Relaxed structures: HfSSe

In HfSSe, one Se atom in 10 (site 1 of 5) was replaced by P, As or Sb. All runs used one cell of 30 atoms, in which the atoms and the lattice relaxed.

HfSSe (P1), relaxed in r2SCAN+D3(BJ):
30
Lattice="-6.8654 1.8457 0.0349 0.0012 7.3872 0.0003 0.524 -3.694 -14.1199" pbc="T T T"
Se -1.823 0 -12.95
Se -1.823 3.694 -12.95
Se -5.419 -0.002 -12.42
Se -5.419 3.692 -12.42
Hf -0.928 -1.847 -11.246
Hf -0.928 1.846 -11.246
Se -3.312 1.846 -10.076
Se -3.311 5.54 -10.076
S -0.178 -0.001 -9.664
S -0.177 3.693 -9.663
Hf -2.367 -0.001 -8.397
Hf -2.367 3.693 -8.396
Se -4.798 -0.001 -7.267
Se -4.797 3.693 -7.267
S -1.643 1.846 -6.81
S -1.642 5.539 -6.81
Hf -3.878 1.846 -5.581
Hf -3.877 5.54 -5.581
S -6.124 1.846 -4.395
S -6.123 5.54 -4.395
S -3.109 -0.001 -4.014
S -3.109 3.693 -4.014
Hf -5.348 3.693 -2.818
Hf -5.347 7.386 -2.818
Se -0.888 1.847 -1.705
Se -0.888 5.541 -1.705
S -4.607 1.846 -1.221
S -4.606 5.539 -1.221
Hf -6.828 1.846 0.006
Hf -6.827 5.54 0.006

HfSSe (P1), relaxed in rVV10:
30
Lattice="-6.8674 1.8657 0.0763 0.0021 7.4703 0.0003 0.6083 -3.7355 -14.2274" pbc="T T T"
Se -1.777 0 -13.051
Se -1.776 3.735 -13.051
Se -5.317 -0.003 -12.466
Se -5.316 3.732 -12.466
Hf -0.858 -1.868 -11.32
Hf -0.857 1.867 -11.32
Se -3.275 1.867 -10.137
Se -3.274 5.602 -10.137
S -0.093 -0.001 -9.722
S -0.092 3.734 -9.722
Hf -2.299 -0.001 -8.433
Hf -2.298 3.734 -8.433
Se -4.779 -0.001 -7.311
Se -4.778 3.734 -7.311
S -1.574 1.866 -6.828
S -1.573 5.601 -6.828
Hf -3.842 1.866 -5.596
Hf -3.84 5.601 -5.595
S -6.121 1.867 -4.408
S -6.119 5.602 -4.408
S -3.068 -0.002 -4.011
S -3.067 3.733 -4.011
Hf -5.338 3.734 -2.811
Hf -5.337 7.469 -2.811
Se -0.915 1.868 -1.735
Se -0.914 5.603 -1.734
S -4.586 1.866 -1.196
S -4.585 5.601 -1.196
Hf -6.832 1.866 0.043
Hf -6.831 5.601 0.043

P substituting for Se (site 1 of 5) in HfSSe (P1), 1 in 10, relaxed in r2SCAN+D3(BJ):
30
Lattice="-6.7196 1.8424 0.0371 -0.0004 7.368 0.0008 0.5135 -3.6855 -14.1928" pbc="T T T"
Se -1.815 3.683 -13.001
P -1.733 -0.013 -12.931
Se -5.237 0.005 -12.528
Se -5.271 3.69 -12.516
Hf -0.901 -1.806 -11.323
Hf -0.915 1.798 -11.326
Se -3.28 1.84 -10.109
Se -3.27 5.528 -10.114
S -0.133 0 -9.699
S -0.139 3.683 -9.737
Hf -2.288 3.681 -8.451
Hf -2.313 0.002 -8.432
Se -4.732 -0.001 -7.29
Se -4.725 3.684 -7.293
S -1.577 1.842 -6.855
S -1.577 5.526 -6.855
Hf -3.803 1.846 -5.605
Hf -3.798 5.522 -5.613
S -6.025 1.841 -4.401
S -6.03 5.526 -4.401
S -3.012 -0.001 -4.05
S -3.01 3.684 -4.049
Hf -5.236 3.693 -2.822
Hf -5.232 7.36 -2.824
Se -0.919 1.833 -1.713
Se -0.918 5.535 -1.71
S -4.478 1.843 -1.237
S -4.499 5.522 -1.228
Hf -6.698 1.842 -0.01
Hf -0.048 3.685 -0.009

P substituting for Se (site 1 of 5) in HfSSe (P1), 1 in 10, relaxed in rVV10:
30
Lattice="-6.7386 1.8628 0.0655 0.0001 7.4514 0.001 0.5738 -3.7276 -14.3202" pbc="T T T"
Se -1.792 3.724 -13.116
P -1.705 -0.014 -13.041
Se -5.172 0.003 -12.612
Se -5.209 3.733 -12.598
Hf -0.852 -1.822 -11.421
Hf -0.869 1.812 -11.424
Se -3.264 1.863 -10.185
Se -3.254 5.59 -10.191
S -0.068 0 -9.774
S -0.072 3.725 -9.817
Hf -2.263 0.001 -8.485
Hf -2.232 3.721 -8.507
Se -4.725 3.727 -7.352
Se -4.732 -0.001 -7.35
S -1.528 1.863 -6.89
S -1.528 5.589 -6.889
Hf -3.789 1.867 -5.634
Hf -3.78 5.583 -5.644
S -6.041 1.862 -4.427
S -6.046 5.588 -4.428
S -2.99 -0.001 -4.062
S -2.987 3.726 -4.061
Hf -5.244 3.737 -2.827
Hf -5.24 7.441 -2.831
Se -0.949 1.854 -1.743
Se -0.948 5.597 -1.739
S -4.477 1.863 -1.226
S -4.5 5.585 -1.215
Hf -6.723 1.862 0.012
Hf -0.064 3.726 -0.008

As substituting for Se (site 1 of 5) in HfSSe (P1), 1 in 10, spin-polarized, relaxed in r2SCAN+D3(BJ):
30
Lattice="-6.7223 1.8432 0.0244 -0.0024 7.3643 -0.0008 0.4879 -3.6809 -14.2658" pbc="T T T"
Se -1.835 3.685 -13.056
As -1.872 -0.021 -13.046
Se -5.268 0.028 -12.625
Se -5.311 3.687 -12.608
Hf -0.922 1.818 -11.356
Hf -0.909 -1.825 -11.347
Se -3.282 5.524 -10.155
Se -3.291 1.843 -10.15
S -0.145 0.002 -9.758
S -0.15 3.682 -9.779
Hf -2.327 0.003 -8.471
Hf -2.312 3.68 -8.485
Se -4.738 0 -7.325
Se -4.736 3.685 -7.326
S -1.584 1.842 -6.895
S -1.586 5.526 -6.895
Hf -3.807 1.847 -5.639
Hf -3.803 5.521 -5.647
S -6.032 1.841 -4.436
S -6.037 5.526 -4.434
S -3.018 0.002 -4.081
S -3.018 3.684 -4.081
Hf -5.246 3.69 -2.858
Hf -5.241 7.363 -2.862
Se -0.921 1.829 -1.725
Se -0.921 5.539 -1.726
S -4.488 1.845 -1.265
S -4.506 5.522 -1.26
Hf -6.701 1.843 -0.028
Hf -0.031 3.688 -0.049

As substituting for Se (site 1 of 5) in HfSSe (P1), 1 in 10, spin-polarized, relaxed in rVV10:
30
Lattice="-6.7457 1.8636 0.0565 -0.0019 7.4474 -0.0005 0.5568 -3.7229 -14.3829" pbc="T T T"
As -1.848 -0.023 -13.154
Se -1.803 3.725 -13.162
Se -5.199 0.027 -12.693
Se -5.243 3.729 -12.674
Hf -0.85 -1.844 -11.43
Hf -0.862 1.835 -11.44
Se -3.269 1.865 -10.222
Se -3.26 5.586 -10.228
S -0.075 0.001 -9.821
S -0.078 3.724 -9.845
Hf -2.277 0.004 -8.516
Hf -2.258 3.72 -8.533
Se -4.737 0 -7.379
Se -4.735 3.726 -7.379
S -1.534 1.862 -6.922
S -1.536 5.588 -6.922
Hf -3.79 1.868 -5.662
Hf -3.785 5.582 -5.672
S -6.05 1.861 -4.459
S -6.055 5.588 -4.457
S -2.997 0.002 -4.086
S -2.997 3.726 -4.086
Hf -5.259 3.733 -2.861
Hf -5.251 7.445 -2.866
Se -0.95 1.85 -1.753
Se -0.95 5.601 -1.753
S -4.49 1.866 -1.25
S -4.508 5.583 -1.243
Hf -0.039 3.729 -0.051
Hf -6.729 1.862 -0.002

Sb substituting for Se (site 1 of 5) in HfSSe (P1), 1 in 10, spin-polarized, relaxed in r2SCAN+D3(BJ):
30
Lattice="-6.868 1.8388 0.0112 -0.0039 7.3412 -0.0039 0.4772 -3.6636 -14.2545" pbc="T T T"
Sb -2.135 -0.017 -13.206
Se -1.883 3.674 -13.063
Se -5.458 0.028 -12.605
Se -5.468 3.689 -12.594
Hf -0.921 -1.838 -11.287
Hf -0.918 1.841 -11.299
Se -3.328 1.839 -10.152
Se -3.328 5.507 -10.153
S -0.186 0.005 -9.737
S -0.178 3.674 -9.74
Hf -2.396 0.006 -8.453
Hf -2.388 3.671 -8.469
Se -4.813 0.002 -7.335
Se -4.815 3.675 -7.336
S -1.652 1.839 -6.875
S -1.655 5.511 -6.875
Hf -3.889 1.844 -5.636
Hf -3.886 5.506 -5.646
S -6.139 1.835 -4.468
S -6.142 5.514 -4.464
S -3.116 0.007 -4.071
S -3.121 3.675 -4.071
Hf -5.379 3.679 -2.883
Hf -5.361 7.347 -2.882
Se -0.904 1.828 -1.737
Se -0.902 5.519 -1.743
S -4.625 1.846 -1.271
S -4.609 5.507 -1.287
Hf -6.819 5.524 -0.054
Hf -6.85 1.841 -0.047

Sb substituting for Se (site 1 of 5) in HfSSe (P1), 1 in 10, spin-polarized, relaxed in rVV10:
30
Lattice="-6.891 1.8588 0.0494 -0.003 7.4243 -0.0038 0.5576 -3.7051 -14.3494" pbc="T T T"
Sb -2.09 -0.018 -13.296
Se -1.84 3.717 -13.146
Se -5.38 0.023 -12.643
Se -5.382 3.733 -12.631
Hf -0.843 1.859 -11.36
Hf -0.848 -1.858 -11.345
Se -3.296 1.86 -10.21
Se -3.296 5.569 -10.211
S -0.106 0.004 -9.778
S -0.094 3.714 -9.784
Hf -2.34 0.007 -8.481
Hf -2.329 3.71 -8.503
Se -4.807 0.001 -7.379
Se -4.809 3.716 -7.379
S -1.596 1.86 -6.885
S -1.599 5.573 -6.885
Hf -3.863 5.567 -5.661
Hf -3.868 1.867 -5.647
S -6.158 1.854 -4.486
S -6.16 5.578 -4.481
S -3.093 0.007 -4.063
S -3.1 3.716 -4.063
Hf -5.4 3.721 -2.882
Hf -5.371 7.43 -2.88
Se -0.936 1.852 -1.764
Se -0.932 5.577 -1.769
S -4.609 5.568 -1.264
S -4.63 1.868 -1.25
Hf -6.88 1.86 -0.018
Hf -6.835 5.589 -0.015
